Relaxed structures: WMo

Films of WMo with (110) faces were cut to different thicknesses. Each has the bulk's composition, and bare surfaces. The in-plane lattice was held at the bulk's, and all atoms relaxed.

WMo (P4/mmm), relaxed in PBE (VASP):
{"group": "P4/mmm", "cell": {"a": 3.173, "c": 9.526}, "sites": [["Mo", "1d", 0.5, 0.5, 0.5], ["Mo", "2g", 0, 0, 0.3344], ["W", "1a", 0, 0, 0], ["W", "2h", 0.5, 0.5, 0.1678]]}

The (110) surface of WMo (P4/mmm), 4.5 Å film, relaxed in PBE (VASP):
12
Lattice="9.5264 0 0 0 4.487 0 0 0 15.2436" pbc="T T F"
W 1.581 0 6.62
W 7.946 0 6.62
W 0 2.244 6.561
Mo 3.165 2.244 6.582
Mo 6.361 2.244 6.582
Mo 4.763 0 6.652
W 1.581 2.244 8.623
Mo 4.763 2.244 8.592
W 7.946 2.244 8.623
W 0 0 8.683
Mo 3.165 0 8.661
Mo 6.361 0 8.661

The (110) surface of WMo (P4/mmm), 6.7 Å film, relaxed in PBE (VASP):
18
Lattice="9.5264 0 0 0 4.487 0 0 0 17.4872" pbc="T T F"
W 1.582 0 6.587
Mo 4.763 0 6.6
W 7.945 0 6.587
W 0 2.244 6.558
Mo 3.163 2.244 6.564
Mo 6.363 2.244 6.564
W 0 0 8.744
Mo 3.185 0 8.744
Mo 6.341 0 8.744
W 1.598 2.244 8.744
Mo 4.763 2.244 8.744
W 7.929 2.244 8.744
W 1.582 0 10.9
Mo 4.763 0 10.887
W 7.945 0 10.9
W 0 2.244 10.929
Mo 3.163 2.244 10.923
Mo 6.363 2.244 10.923

The (110) surface of WMo (P4/mmm), 9.0 Å film, relaxed in PBE (VASP):
24
Lattice="9.5264 0 0 0 4.487 0 0 0 19.7308" pbc="T T F"
W 1.572 0 6.579
Mo 4.763 0 6.589
W 7.955 0 6.579
W 0 2.244 6.561
Mo 3.158 2.244 6.566
Mo 6.369 2.244 6.566
W 0 0 8.74
Mo 3.187 0 8.736
Mo 6.339 0 8.736
W 1.6 2.244 8.733
Mo 4.763 2.244 8.735
W 7.926 2.244 8.733
W 1.6 0 10.998
Mo 4.763 0 10.996
W 7.926 0 10.998
W 0 2.244 10.991
Mo 3.187 2.244 10.995
Mo 6.339 2.244 10.995
Mo 4.763 2.244 13.142
W 0 0 13.17
Mo 3.158 0 13.165
Mo 6.369 0 13.165
W 1.572 2.244 13.152
W 7.955 2.244 13.152
